Relaxed structures: Li2AuSn

In Li2AuSn, every Sn atom was replaced by Ge, Sb or Bi. Each began in the structure of Li2AuSn, and the atoms and the lattice relaxed within its symmetry.

Li2AuGe (F-43m), relaxed in PBEsol (GPAW):
{"group": "F-43m", "cell": {"a": 6.172}, "sites": [["Au", "4c", 0.25, 0.25, 0.25], ["Ge", "4a", 0, 0, 0], ["Li", "4b", 0, 0, 0.5], ["Li", "4d", 0.25, 0.25, 0.75]]}

Li2AuBi (F-43m), unstable to distortion according to a learned potential, relaxed in PBEsol (GPAW):
{"group": "F-43m", "cell": {"a": 6.704}, "sites": [["Au", "4c", 0.25, 0.25, 0.25], ["Bi", "4a", 0, 0, 0], ["Li", "4b", 0, 0, 0.5], ["Li", "4d", 0.25, 0.25, 0.75]]}

Li2AuGe (F-43m), held on the lattice of Li2AuSn, relaxed in PBEsol (GPAW):
{"group": "F-43m", "cell": {"a": 6.451}, "sites": [["Au", "4c", 0.25, 0.25, 0.25], ["Ge", "4a", 0, 0, 0], ["Li", "4b", 0, 0, 0.5], ["Li", "4d", 0.25, 0.25, 0.75]]}
